Relaxed structures from a DFT study of P on As's site in As2Se3 (P21/c)

They can include metastable forms and reference structures, such as a clean host or a free molecule. Learned potentials proposed many of the starting structures, and made any amorphous part.

A periodic cell (As23PSe36), relaxed in r2SCAN+rVV10:
60
Lattice="0 9.9959 0 0.1042 0 12.0943 12.9675 0 0.0064" pbc="T T T"
As 3.805 6.754 0.14
As 8.123 6.756 0.14
As 12.452 6.757 0.152
Se 0.146 8.815 1.173
Se 4.464 8.81 1.175
Se 8.784 8.808 1.181
Se 1.887 2.014 1.469
Se 6.246 2.03 1.476
Se 10.57 2.019 1.481
Se 2.287 5.92 1.861
Se 6.608 5.916 1.859
Se 10.932 5.914 1.867
As 1.703 8.039 2.858
As 6.026 8.035 2.857
As 10.346 8.034 2.862
As 4.833 3.037 3.196
As 9.168 3.014 3.218
As 0.509 3.069 3.185
Se 4.236 0.921 4.198
Se 8.552 0.905 4.203
Se 12.824 0.988 4.261
Se 0.294 7.026 4.577
Se 4.618 7.025 4.579
Se 8.949 7.027 4.59
Se 2.075 3.826 4.864
Se 6.389 3.808 4.878
Se 10.744 3.768 4.909
As 2.728 1.772 5.913
As 7.055 1.755 5.924
P 11.435 1.835 5.891
As 1.701 8.234 6.189
As 6.023 8.242 6.184
As 10.358 8.259 6.187
Se 2.37 6.181 7.226
Se 6.693 6.192 7.225
Se 11.002 6.2 7.23
Se 12.729 2.946 7.463
Se 4.134 2.98 7.524
Se 8.455 2.975 7.533
Se 0.189 9.073 7.906
Se 4.514 9.083 7.904
Se 8.838 9.092 7.903
As 3.926 6.964 8.904
As 8.25 6.973 8.904
As 12.569 6.955 8.912
As 11.334 1.935 9.218
As 2.73 1.962 9.245
As 7.049 1.965 9.248
Se 2.126 4.08 10.236
Se 6.458 4.085 10.243
Se 10.775 4.064 10.216
Se 2.512 7.971 10.623
Se 6.833 7.978 10.624
Se 11.156 7.965 10.63
Se 4.287 1.188 10.928
Se 8.611 1.184 10.93
Se 12.912 1.173 10.894
As 0.598 3.227 11.937
As 4.946 3.244 11.964
As 9.276 3.242 11.96

A periodic cell (As23PSe36, charge -2), relaxed in r2SCAN+rVV10:
60
Lattice="0 9.9959 0 0.1042 0 12.0943 12.9675 0 0.0064" pbc="T T T"
As 3.615 6.724 0.073
As 8.034 6.794 0.106
As 12.38 6.762 0.155
Se 0.038 8.793 1.236
Se 4.316 8.767 1.154
Se 8.698 8.813 1.202
Se 2.045 1.984 1.48
Se 6.333 2.005 1.458
Se 10.672 1.966 1.491
Se 6.526 5.871 1.796
Se 10.82 5.883 1.838
Se 2.14 5.8 1.871
As 5.891 7.981 2.792
As 1.566 7.904 2.911
As 10.271 7.992 2.865
As 9.296 2.974 3.239
As 0.741 3.109 3.217
As 4.881 3.083 3.155
Se 4.395 0.917 4.236
Se 8.612 0.888 4.219
Se 0.129 0.913 4.423
Se 4.509 7.003 4.533
Se 0.158 6.947 4.623
Se 8.875 6.995 4.605
Se 6.47 3.845 4.815
Se 2.34 3.868 4.765
Se 10.892 3.7 4.907
As 7.081 1.791 5.904
P 11.605 1.764 5.917
As 2.913 1.688 5.964
As 5.805 8.386 6.12
As 10.308 8.24 6.178
As 1.649 8.261 6.17
Se 6.47 6.303 7.218
Se 2.212 6.128 7.324
Se 10.931 6.192 7.259
Se 8.53 3.004 7.481
Se 12.861 2.965 7.477
Se 4.303 3.06 7.499
Se 4.144 9.245 7.586
Se 0.12 9.079 7.878
Se 8.766 9.1 7.87
As 8.084 6.996 8.848
As 3.767 6.868 8.934
As 12.534 6.949 8.918
As 7.146 1.985 9.211
As 11.486 1.958 9.242
As 2.884 2.086 9.206
Se 6.597 4.086 10.255
Se 10.893 4.073 10.257
Se 2.284 4.177 10.266
Se 2.366 7.967 10.605
Se 6.728 8.015 10.606
Se 11.096 7.974 10.633
Se 0.102 1.177 10.883
Se 4.414 1.201 10.861
Se 8.72 1.161 10.876
As 0.773 3.208 11.989
As 5.055 3.227 11.96
As 9.377 3.185 11.967

A periodic cell (As23PSe36), relaxed in r2SCAN+rVV10:
60
Lattice="0 9.9959 0 0.1042 0 12.0943 12.9675 0 0.0064" pbc="T T T"
As 3.804 6.751 0.14
As 8.125 6.754 0.141
As 12.453 6.753 0.145
Se 0.138 8.819 1.158
Se 4.462 8.808 1.173
Se 8.784 8.809 1.177
Se 1.881 2.006 1.477
Se 6.248 2.023 1.477
Se 10.571 2.019 1.472
Se 2.288 5.917 1.86
Se 6.611 5.913 1.86
Se 10.935 5.914 1.863
As 1.696 8.04 2.845
As 6.025 8.034 2.854
As 10.348 8.035 2.856
As 0.479 3.02 3.208
As 4.824 3.033 3.187
As 9.163 3.034 3.195
Se 4.231 0.917 4.192
Se 8.563 0.918 4.194
Se 12.861 0.909 4.237
Se 0.296 7.026 4.569
Se 4.616 7.028 4.575
Se 8.939 7.023 4.576
Se 2.054 3.803 4.872
Se 6.381 3.811 4.865
Se 10.709 3.802 4.894
As 2.726 1.755 5.914
As 7.05 1.763 5.914
As 11.341 1.747 5.954
As 1.698 8.235 6.184
As 6.024 8.239 6.182
As 10.348 8.241 6.181
Se 2.372 6.181 7.218
Se 6.687 6.185 7.22
Se 11.009 6.191 7.227
Se 4.14 2.969 7.517
Se 8.455 2.972 7.516
Se 12.746 2.964 7.589
Se 0.188 9.08 7.899
Se 4.514 9.079 7.902
Se 8.84 9.075 7.904
As 3.925 6.96 8.901
As 8.242 6.96 8.904
As 12.575 6.96 8.906
As 2.745 1.959 9.244
As 7.064 1.951 9.242
P 11.449 2.043 9.265
Se 10.817 4.037 10.206
Se 2.143 4.073 10.247
Se 6.466 4.074 10.231
Se 2.511 7.968 10.621
Se 6.831 7.971 10.624
Se 11.158 7.961 10.626
Se 4.297 1.18 10.927
Se 8.622 1.171 10.917
Se 12.874 1.239 10.867
As 9.28 3.223 11.94
As 4.958 3.239 11.956
As 0.624 3.257 11.965

A periodic cell (As23PSe36, charge -2), relaxed in r2SCAN+rVV10:
60
Lattice="0 9.9959 0 0.1042 0 12.0943 12.9675 0 0.0064" pbc="T T T"
As 12.352 6.75 0.149
As 3.633 6.769 0.094
As 8.033 6.794 0.13
Se 4.317 8.809 1.177
Se 8.689 8.82 1.22
Se 12.976 8.785 1.238
Se 2.061 1.991 1.494
Se 6.327 2.002 1.474
Se 10.693 1.956 1.493
Se 2.14 5.822 1.844
Se 6.51 5.898 1.822
Se 10.805 5.89 1.852
As 5.886 8.008 2.82
As 1.548 7.919 2.898
As 10.254 7.995 2.887
As 4.881 3.049 3.179
As 9.336 2.986 3.249
As 0.685 3.095 3.183
Se 4.339 0.912 4.226
Se 8.64 0.892 4.231
Se 0.271 0.781 4.524
Se 0.141 6.931 4.6
Se 4.503 7.013 4.559
Se 8.857 6.984 4.618
Se 6.483 3.835 4.823
Se 2.254 3.859 4.761
Se 10.93 3.685 4.902
As 7.109 1.794 5.916
As 11.566 1.606 6.015
As 2.846 1.726 5.953
As 1.556 8.289 6.148
As 10.316 8.195 6.192
As 5.827 8.349 6.156
Se 6.501 6.282 7.229
Se 2.132 6.116 7.331
Se 10.931 6.144 7.277
Se 8.551 3.002 7.494
Se 4.311 3.065 7.485
Se 12.869 2.977 7.632
Se 4.184 9.158 7.696
Se 8.791 9.079 7.888
Se 13.024 9.063 7.881
As 3.705 6.881 8.9
As 12.53 6.906 8.937
As 8.105 6.989 8.875
As 7.167 1.989 9.233
As 2.898 2.105 9.194
P 11.603 2.075 9.334
Se 6.607 4.093 10.271
Se 10.94 4.06 10.275
Se 2.333 4.206 10.252
Se 2.357 7.991 10.616
Se 6.734 8.012 10.617
Se 11.08 7.967 10.639
Se 4.428 1.205 10.85
Se 8.739 1.147 10.881
Se 13.053 1.259 10.886
As 5.053 3.223 11.959
As 9.399 3.162 11.97
As 0.841 3.261 12.027

A periodic cell (As23PSe36, charge -2), relaxed in r2SCAN+rVV10:
60
Lattice="0 9.9959 0 0.1042 0 12.0943 12.9675 0 0.0064" pbc="T T T"
As 3.699 6.762 0.139
As 7.955 6.772 0.088
As 12.344 6.807 0.127
Se 0.033 8.835 1.203
Se 4.329 8.791 1.235
Se 8.634 8.813 1.171
Se 2.004 1.953 1.488
Se 6.409 2.01 1.488
Se 10.644 2.008 1.469
Se 6.456 5.813 1.825
Se 2.149 5.908 1.842
Se 10.827 5.905 1.823
As 10.203 8.016 2.817
As 5.862 7.905 2.889
As 1.601 8.014 2.877
As 0.653 2.986 3.249
As 5.006 3.103 3.161
As 9.214 3.064 3.181
Se 8.666 0.926 4.211
Se 12.932 0.899 4.268
Se 4.601 0.751 4.486
Se 4.451 6.927 4.595
Se 0.207 6.991 4.606
Se 8.824 7.009 4.557
Se 10.81 3.835 4.847
Se 6.556 3.879 4.751
Se 2.274 3.683 4.875
As 7.135 1.739 5.921
As 2.948 1.603 5.967
As 11.395 1.79 5.959
As 5.856 8.293 6.134
As 1.669 8.196 6.185
As 10.152 8.34 6.153
Se 10.836 6.28 7.227
Se 2.273 6.141 7.271
Se 6.431 6.118 7.327
Se 8.598 3.062 7.456
Se 4.256 2.978 7.553
Se 12.847 3.007 7.562
Se 8.508 9.139 7.702
Se 0.142 9.096 7.874
Se 4.363 9.064 7.862
As 3.877 6.898 8.928
As 8.015 6.891 8.884
As 12.432 7.01 8.876
As 7.214 2.081 9.174
As 2.882 1.989 9.296
P 11.56 2.097 9.256
Se 10.952 4.076 10.229
Se 6.637 4.181 10.227
Se 2.263 4.099 10.305
Se 2.431 7.981 10.626
Se 6.676 7.993 10.609
Se 11.048 8.021 10.613
Se 8.761 1.194 10.825
Se 12.975 1.226 10.84
Se 4.459 1.208 10.929
As 9.377 3.208 11.924
As 0.737 3.208 11.99
As 5.157 3.248 12.016

A periodic cell (As23PSe36, charge -2), relaxed in r2SCAN+rVV10:
60
Lattice="0 9.9959 0 0.1042 0 12.0943 12.9675 0 0.0064" pbc="T T T"
As 3.726 6.813 0.101
As 8.053 6.766 0.123
As 12.275 6.761 0.059
Se 12.968 8.809 1.136
Se 4.393 8.836 1.188
Se 8.679 8.79 1.224
Se 1.947 2 1.461
Se 6.333 1.983 1.484
Se 10.712 2.012 1.478
Se 10.795 5.809 1.832
Se 2.206 5.902 1.789
Se 6.505 5.894 1.818
As 1.575 8.019 2.774
As 10.217 7.909 2.887
As 5.957 8 2.852
As 4.956 2.998 3.225
As 0.496 3.07 3.174
As 9.365 3.129 3.188
Se 4.264 0.91 4.217
Se 12.954 0.919 4.249
Se 8.913 0.829 4.434
Se 0.199 7.024 4.516
Se 8.799 6.945 4.592
Se 4.552 7 4.585
Se 2.105 3.841 4.824
Se 10.931 3.89 4.765
Se 6.559 3.709 4.867
As 7.244 1.643 5.946
As 2.737 1.798 5.91
As 11.452 1.705 5.977
As 10.253 8.289 6.131
As 1.498 8.377 6.121
As 6.005 8.21 6.16
Se 6.627 6.165 7.246
Se 2.179 6.306 7.198
Se 10.822 6.129 7.313
Se 4.198 3.01 7.478
Se 8.553 2.992 7.539
Se 12.897 3.055 7.552
Se 12.809 9.209 7.636
Se 4.475 9.098 7.852
Se 8.749 9.075 7.857
As 3.788 7.008 8.84
As 8.226 6.929 8.903
As 12.383 6.912 8.889
As 2.808 2.005 9.219
P 11.584 2.191 9.215
As 7.179 1.996 9.281
Se 10.96 4.168 10.208
Se 2.271 4.11 10.266
Se 6.547 4.105 10.28
Se 2.428 8.033 10.588
Se 6.779 7.984 10.606
Se 11.006 7.993 10.59
Se 12.973 1.282 10.8
Se 4.376 1.17 10.875
Se 8.759 1.2 10.91
As 5.03 3.194 11.97
As 9.46 3.231 11.982
As 0.71 3.262 11.961

A periodic cell (As47PSe72, charge -2), relaxed in r2SCAN+rVV10:
120
Lattice="0.1042 9.9959 12.0943 -0.1042 9.9959 -12.0943 -12.9675 9.9959 -0.0064" pbc="T T T"
Se -2.443 11.994 -10.632
Se -6.501 15.904 -10.261
As -11.445 17.992 -9.242
As -3.78 13.013 -8.851
Se -4.429 10.876 -7.88
Se -12.913 20.775 -7.632
Se -12.845 16.955 -7.546
Se -8.518 16.999 -7.525
Se -2.177 13.71 -7.227
Se -6.615 13.772 -7.232
As -5.951 11.72 -6.182
As -10.453 21.741 -6.171
As -1.549 11.586 -6.095
As -11.512 18.331 -5.964
As -2.664 8.21 -5.926
As -7.158 18.287 -5.931
Se -6.492 16.226 -4.876
Se -2.129 16.198 -4.891
Se -2.087 6.13 -4.816
Se -10.867 16.181 -4.831
Se -8.901 12.957 -4.614
Se -4.572 12.978 -4.598
Se -8.962 23.032 -4.589
Se -0.271 12.989 -4.468
Se -0.069 9.093 -4.277
Se -8.704 19.102 -4.265
Se -4.204 9.072 -4.223
Se -4.292 19.093 -4.187
As -0.509 6.891 -3.174
As -4.816 6.966 -3.22
As -9.281 16.939 -3.236
As -4.905 16.97 -3.217
As -0.552 16.968 -3.222
As -10.318 11.977 -2.873
As -5.987 11.969 -2.875
As -10.326 22.02 -2.874
P -1.569 12.079 -2.808
As -6.045 21.987 -2.839
Se -10.906 14.101 -1.905
Se -6.594 14.077 -1.862
Se -2.238 14.059 -1.861
Se -2.297 4.101 -1.84
Se -10.904 24.122 -1.804
Se -1.953 7.949 -1.468
Se -6.238 7.982 -1.496
Se -10.628 17.989 -1.479
Se -6.286 17.979 -1.475
Se -1.954 17.975 -1.492
Se -0.1 1.209 -1.199
Se -8.737 11.185 -1.219
Se -4.418 11.167 -1.217
Se -0.153 11.246 -1.211
Se -8.756 21.195 -1.204
Se -4.464 21.179 -1.184
As -3.79 13.202 -0.154
As -3.774 3.221 -0.098
As -8.139 13.237 -0.147
As -12.39 13.253 -0.124
As -8.11 23.227 -0.116
As -12.414 23.256 -0.104
As -0.577 6.73 0.127
As -4.861 6.755 0.122
As -4.869 16.748 0.106
As -9.22 16.769 0.092
As -0.542 16.758 0.103
As -9.203 26.755 0.107
Se -8.58 8.807 1.18
Se -4.259 8.81 1.189
Se -12.899 18.786 1.171
Se -8.524 18.807 1.17
Se -4.205 18.783 1.186
Se -12.883 28.801 1.168
Se -11.025 12.044 1.46
Se -6.772 12.014 1.477
Se -2.422 11.986 1.478
Se -11.04 21.984 1.476
Se -6.693 22.004 1.473
Se -10.725 15.878 1.831
Se -6.376 15.888 1.823
Se -2.049 15.874 1.812
Se -10.719 25.889 1.82
Se -2.081 5.915 1.885
As -7.007 8.015 2.845
As -11.305 18.005 2.816
As -6.951 18.009 2.822
As -2.619 17.982 2.848
As -2.684 8.04 2.855
As -12.452 13.159 3.148
As -8.218 13.032 3.194
As -3.837 13.004 3.197
As -12.447 23.002 3.204
As -8.092 23.011 3.2
Se -8.792 10.912 4.228
Se -4.459 10.899 4.202
Se -0.081 10.889 4.201
Se -8.704 20.89 4.172
Se -4.09 7.028 4.589
Se -8.354 17.017 4.564
Se -4.011 16.974 4.575
Se -12.721 17.058 4.573
Se -6.604 13.802 4.839
Se -10.897 13.873 4.764
Se -2.25 13.778 4.857
Se -10.877 23.782 4.866
As -1.601 11.729 5.921
As -5.976 11.763 5.924
As -10.202 21.726 5.906
As -2.689 8.261 6.172
As -6.938 18.233 6.156
As -11.313 18.269 6.156
Se -10.647 16.206 7.195
Se -6.309 16.183 7.221
Se -0.192 12.945 7.505
Se -4.544 12.981 7.506
Se -12.825 19.093 7.888
Se -8.45 19.092 7.876
As -9.075 16.976 8.861
As -1.593 11.973 9.263
Se -6.499 14.109 10.27
Se -10.482 17.991 10.59

A periodic cell (As47PSe72), relaxed in r2SCAN+rVV10:
120
Lattice="0.1042 9.9959 12.0943 -0.1042 9.9959 -12.0943 -12.9675 9.9959 -0.0064" pbc="T T T"
Se -2.518 12.012 -10.617
Se -6.452 15.903 -10.248
As -11.362 18.021 -9.252
As -3.919 13.022 -8.886
Se -4.511 10.903 -7.896
Se -0.207 10.904 -7.858
Se -12.767 17.01 -7.528
Se -8.444 17.012 -7.526
Se -6.685 13.801 -7.228
Se -2.358 13.795 -7.2
As -6.031 11.751 -6.18
As -10.35 21.746 -6.176
As -1.729 11.74 -6.137
As -2.727 8.241 -5.922
As -11.372 18.239 -5.925
As -7.046 18.239 -5.924
Se -2.07 6.188 -4.878
Se -10.717 16.186 -4.88
Se -6.393 16.185 -4.88
Se -2.066 16.192 -4.877
Se -8.958 12.976 -4.58
Se -4.635 12.972 -4.582
Se -8.942 22.976 -4.583
Se -0.336 12.975 -4.508
Se -4.235 9.081 -4.2
Se -12.889 19.083 -4.211
Se -8.559 19.081 -4.204
Se -4.236 19.08 -4.2
As -4.826 6.964 -3.207
As -0.505 6.971 -3.203
As -9.148 16.964 -3.207
As -4.825 16.962 -3.206
As -0.498 16.97 -3.203
As -10.361 11.967 -2.85
As -6.031 11.957 -2.854
As -10.341 21.968 -2.855
As -6.027 21.963 -2.854
P -1.629 12.057 -2.826
Se -2.299 4.088 -1.851
Se -2.265 14.05 -1.893
Se -6.62 14.077 -1.859
Se -10.926 24.087 -1.856
Se -10.949 14.083 -1.85
Se -6.23 7.974 -1.479
Se -1.913 7.979 -1.479
Se -10.554 17.977 -1.484
Se -6.228 17.971 -1.479
Se -1.908 17.972 -1.476
Se -0.146 1.192 -1.174
Se -8.792 11.189 -1.177
Se -4.459 11.173 -1.192
Se -0.195 11.245 -1.235
Se -8.777 21.185 -1.183
Se -4.461 21.186 -1.177
As -3.798 13.219 -0.164
As -3.809 3.247 -0.127
As -12.464 13.239 -0.129
As -8.135 13.243 -0.138
As -8.126 23.237 -0.133
As -12.442 23.257 -0.138
As -4.834 6.749 0.125
As -0.515 6.754 0.122
As -9.161 16.749 0.121
As -4.834 16.743 0.125
As -0.51 16.75 0.129
As -9.155 26.745 0.123
Se -12.834 18.812 1.148
Se -8.503 8.805 1.17
Se -4.185 8.804 1.17
Se -8.502 18.802 1.166
Se -4.182 18.797 1.17
Se -12.826 28.798 1.169
Se -11.076 12.011 1.483
Se -6.738 12.016 1.466
Se -2.409 12.01 1.457
Se -11.071 21.998 1.451
Se -6.733 22.009 1.47
Se -2.023 5.91 1.848
Se -10.677 15.914 1.842
Se -6.35 15.903 1.845
Se -2.024 15.903 1.846
Se -10.669 25.901 1.843
As -6.934 8.025 2.842
As -2.611 8.03 2.84
As -11.264 18.036 2.826
As -6.935 18.022 2.84
As -2.614 18.02 2.845
As -12.486 13.015 3.211
As -8.145 13.025 3.19
As -3.816 13.025 3.181
As -12.47 23.014 3.186
As -8.146 23.017 3.192
Se -8.739 10.912 4.193
Se -4.405 10.909 4.184
Se -0.089 10.902 4.192
Se -8.736 20.901 4.189
Se -4.013 7.019 4.57
Se -12.662 17.023 4.559
Se -8.343 17.015 4.566
Se -4.02 17.009 4.569
Se -10.916 13.801 4.88
Se -6.574 13.801 4.862
Se -2.25 13.803 4.859
Se -10.901 23.797 4.858
As -5.916 11.75 5.908
As -1.601 11.752 5.912
As -10.249 21.746 5.91
As -2.617 8.248 6.171
As -11.265 18.245 6.165
As -6.942 18.239 6.169
Se -10.613 16.192 7.211
Se -6.294 16.185 7.214
Se -4.521 12.978 7.511
Se -0.205 12.978 7.515
Se -12.776 19.089 7.888
Se -8.455 19.084 7.89
As -9.044 16.968 8.886
As -1.607 11.967 9.244
Se -6.512 14.084 10.238
Se -10.448 17.977 10.615

A periodic cell (As23PSe36, charge -2), relaxed in r2SCAN+rVV10:
60
Lattice="0 9.9959 0 0.1042 0 12.0943 12.9675 0 0.0064" pbc="T T T"
As 12.339 6.726 0.109
As 3.7 6.778 0.09
As 8.082 6.764 0.136
Se 0.047 8.773 1.163
Se 4.391 8.803 1.174
Se 8.714 8.796 1.219
Se 1.97 1.996 1.478
Se 6.293 1.981 1.482
Se 10.675 1.968 1.499
Se 2.199 5.844 1.805
Se 6.541 5.885 1.828
Se 10.838 5.871 1.865
As 1.595 7.952 2.831
As 5.951 7.996 2.836
As 10.283 7.982 2.893
As 4.864 2.99 3.196
As 9.321 3.031 3.239
As 0.554 3.092 3.165
Se 4.241 0.883 4.21
Se 8.69 0.885 4.261
Se 0.11 0.807 4.426
Se 0.192 6.979 4.553
Se 4.554 6.986 4.567
Se 8.897 6.981 4.618
Se 2.13 3.853 4.784
Se 6.451 3.759 4.856
Se 10.909 3.77 4.852
As 7.134 1.722 5.925
As 2.708 1.753 5.905
As 11.516 1.636 6.007
As 1.548 8.332 6.128
As 10.375 8.222 6.184
As 5.94 8.252 6.159
Se 6.619 6.207 7.218
Se 10.956 6.128 7.293
Se 2.171 6.188 7.264
Se 4.197 2.997 7.464
Se 8.519 2.979 7.516
Se 12.857 3 7.604
Se 12.963 9.145 7.732
Se 4.387 9.087 7.814
Se 8.833 9.068 7.887
As 3.773 6.929 8.851
As 12.523 6.87 8.934
As 8.208 6.962 8.884
As 2.808 2.015 9.194
As 7.141 1.96 9.253
P 11.561 2.131 9.292
Se 2.272 4.129 10.231
Se 6.548 4.072 10.262
Se 10.916 4.112 10.257
Se 2.421 8.001 10.584
Se 6.794 7.975 10.607
Se 11.089 7.958 10.612
Se 4.364 1.172 10.863
Se 8.724 1.154 10.892
Se 12.978 1.275 10.863
As 5.008 3.196 11.953
As 9.397 3.173 11.976
As 0.763 3.273 11.991

A periodic cell (As23PSe36, charge -2), relaxed in r2SCAN+rVV10:
60
Lattice="0 9.9959 0 0.1042 0 12.0943 12.9675 0 0.0064" pbc="T T T"
As 3.656 6.82 0.101
As 8.041 6.815 0.14
As 12.339 6.78 0.13
Se 0.017 8.822 1.198
Se 4.348 8.847 1.191
Se 8.668 8.844 1.239
Se 1.994 2.037 1.492
Se 6.291 2.017 1.487
Se 10.687 1.995 1.507
Se 2.155 5.874 1.823
Se 6.505 5.929 1.831
Se 10.817 5.928 1.86
As 1.557 7.976 2.867
As 5.9 8.031 2.852
As 10.251 8.031 2.9
As 4.858 3.037 3.199
As 9.327 3.049 3.248
As 0.592 3.142 3.17
Se 4.26 0.915 4.218
Se 8.667 0.923 4.247
Se 0.168 0.801 4.499
Se 0.156 6.994 4.584
Se 4.502 7.024 4.578
Se 8.872 7.011 4.627
Se 6.456 3.817 4.846
Se 2.157 3.896 4.778
Se 10.915 3.764 4.877
As 2.727 1.782 5.913
As 7.12 1.781 5.925
As 11.532 1.648 6.014
As 1.515 8.357 6.146
As 10.336 8.233 6.208
As 5.88 8.301 6.169
Se 6.56 6.251 7.23
Se 2.129 6.19 7.294
Se 10.924 6.155 7.295
Se 8.528 3.015 7.509
Se 4.228 3.051 7.459
Se 12.855 3.022 7.616
Se 4.311 9.133 7.796
Se 12.961 9.143 7.808
Se 8.785 9.114 7.892
As 12.508 6.929 8.931
As 3.72 6.952 8.866
As 8.144 7.009 8.889
As 7.145 1.998 9.243
As 2.841 2.072 9.183
P 11.578 2.143 9.31
Se 2.288 4.178 10.232
Se 6.564 4.1 10.275
Se 10.917 4.121 10.273
Se 2.38 8.04 10.601
Se 6.75 8.033 10.618
Se 11.072 7.994 10.627
Se 4.391 1.215 10.854
Se 8.721 1.186 10.895
Se 13.003 1.302 10.877
As 5.01 3.235 11.961
As 9.398 3.197 11.986
As 0.787 3.302 12.01

A periodic cell (As23PSe36, charge -2), relaxed in r2SCAN+rVV10:
60
Lattice="0 9.9959 0 0.1042 0 12.0943 12.9675 0 0.0064" pbc="T T T"
As 3.7 6.747 0.131
As 7.932 6.741 0.077
As 12.354 6.792 0.119
Se 0.038 8.825 1.193
Se 4.331 8.767 1.236
Se 8.624 8.775 1.167
Se 1.978 1.936 1.486
Se 6.409 1.987 1.485
Se 10.64 1.992 1.464
Se 6.447 5.785 1.837
Se 2.152 5.888 1.831
Se 10.826 5.889 1.804
As 10.203 7.998 2.809
As 5.861 7.882 2.9
As 1.601 7.995 2.864
As 0.626 2.969 3.245
As 5.032 3.077 3.181
As 9.199 3.06 3.17
Se 8.68 0.916 4.226
Se 12.911 0.882 4.261
Se 4.584 0.78 4.453
Se 8.82 6.998 4.544
Se 4.441 6.908 4.598
Se 0.204 6.986 4.6
Se 10.79 3.82 4.842
Se 6.591 3.864 4.755
Se 2.25 3.676 4.87
As 7.163 1.713 5.944
As 2.929 1.608 5.957
As 11.377 1.777 5.959
As 5.883 8.263 6.134
As 10.13 8.353 6.138
As 1.665 8.192 6.172
Se 10.812 6.287 7.217
Se 2.273 6.14 7.258
Se 6.443 6.101 7.321
Se 4.248 2.966 7.547
Se 8.609 3.057 7.47
Se 12.834 2.993 7.56
Se 8.461 9.156 7.648
Se 0.132 9.084 7.858
Se 4.39 9.059 7.863
As 3.876 6.906 8.912
As 8.014 6.872 8.891
As 12.418 6.996 8.861
As 7.217 2.078 9.185
As 2.876 1.979 9.294
P 11.549 2.087 9.255
Se 10.943 4.064 10.232
Se 6.623 4.177 10.242
Se 2.252 4.088 10.304
Se 2.43 7.968 10.617
Se 6.661 7.969 10.604
Se 11.051 8.005 10.611
Se 8.754 1.178 10.834
Se 12.969 1.21 10.831
Se 4.449 1.186 10.927
As 9.374 3.195 11.931
As 0.718 3.195 11.984
As 5.145 3.224 12.016

A periodic cell (As23PSe36), relaxed in HSE06:
60
Lattice="0 9.9959 0 0.1042 0 12.0943 12.9675 0 0.0064" pbc="T T T"
As 3.799 6.759 0.146
As 8.124 6.757 0.145
As 12.445 6.754 0.145
Se 0.13 8.796 1.167
Se 4.456 8.802 1.173
Se 8.775 8.801 1.176
Se 1.861 2.029 1.479
Se 6.233 2.05 1.484
Se 10.553 2.043 1.48
Se 6.603 5.946 1.85
Se 10.928 5.945 1.854
Se 2.273 5.956 1.85
As 6.016 8.047 2.846
As 10.335 8.045 2.847
As 1.696 8.059 2.845
As 0.485 3.031 3.216
As 4.833 3.039 3.203
As 9.169 3.045 3.206
Se 4.238 0.937 4.195
Se 8.572 0.946 4.202
Se 12.87 0.938 4.244
Se 8.96 7.048 4.577
Se 0.31 7.053 4.566
Se 4.637 7.05 4.574
Se 2.054 3.8 4.874
Se 6.387 3.809 4.868
Se 10.714 3.799 4.893
As 2.734 1.764 5.903
As 7.05 1.769 5.902
As 11.346 1.758 5.949
As 1.702 8.234 6.187
As 6.023 8.232 6.194
As 10.339 8.226 6.205
Se 2.359 6.191 7.22
Se 6.681 6.189 7.223
Se 11.005 6.181 7.225
Se 4.117 2.946 7.527
Se 8.435 2.946 7.52
Se 12.722 2.944 7.601
Se 0.185 9.049 7.888
Se 4.508 9.051 7.898
Se 8.829 9.057 7.907
As 3.918 6.949 8.889
As 8.243 6.948 8.888
As 12.56 6.951 8.892
As 7.064 1.935 9.245
As 2.74 1.947 9.255
P 11.452 2.039 9.289
Se 6.483 4.038 10.244
Se 10.831 4.032 10.205
Se 2.166 4.054 10.255
Se 2.527 7.942 10.612
Se 6.853 7.941 10.612
Se 11.174 7.939 10.618
Se 4.301 1.192 10.922
Se 8.625 1.176 10.908
Se 12.876 1.23 10.873
As 0.629 3.244 11.942
As 4.964 3.232 11.95
As 9.305 3.21 11.916

A periodic cell (As23PSe36, charge -2), relaxed in HSE06:
60
Lattice="0 9.9959 0 0.1042 0 12.0943 12.9675 0 0.0064" pbc="T T T"
As 3.615 6.758 0.11
As 8.048 6.794 0.141
As 12.356 6.748 0.156
Se 0.011 8.772 1.225
Se 4.309 8.788 1.173
Se 8.689 8.809 1.233
Se 2.075 2.033 1.481
Se 6.306 2.036 1.481
Se 10.668 1.988 1.49
Se 6.508 5.933 1.813
Se 10.811 5.916 1.842
Se 2.128 5.834 1.853
As 5.877 8.021 2.818
As 1.528 7.921 2.9
As 10.264 8.007 2.879
As 4.882 3.043 3.192
As 0.72 3.076 3.199
As 9.345 2.997 3.257
Se 4.345 0.925 4.234
Se 8.643 0.919 4.238
Se 0.294 0.786 4.55
Se 0.146 6.944 4.612
Se 4.511 7.047 4.554
Se 8.891 7.016 4.612
Se 2.262 3.846 4.776
Se 6.474 3.814 4.83
Se 10.945 3.662 4.904
As 7.099 1.787 5.911
As 11.587 1.605 6.013
As 2.851 1.729 5.95
As 1.536 8.286 6.148
As 10.325 8.193 6.202
As 5.811 8.338 6.169
Se 6.498 6.289 7.226
Se 2.123 6.132 7.312
Se 10.939 6.155 7.274
Se 4.304 3.05 7.467
Se 8.517 2.967 7.501
Se 12.859 2.951 7.634
Se 4.163 9.132 7.691
Se 8.786 9.052 7.881
Se 13.005 9.055 7.866
As 3.673 6.907 8.881
As 12.526 6.919 8.921
As 8.105 6.973 8.866
As 7.155 1.977 9.24
As 2.912 2.102 9.182
P 11.615 2.071 9.339
Se 2.339 4.193 10.233
Se 10.938 4.034 10.282
Se 6.609 4.064 10.284
Se 11.093 7.927 10.632
Se 2.344 7.951 10.624
Se 6.772 7.98 10.622
Se 4.423 1.223 10.851
Se 8.736 1.165 10.871
Se 0.099 1.289 10.891
As 5.048 3.228 11.953
As 9.393 3.167 11.962
As 0.863 3.282 12.01
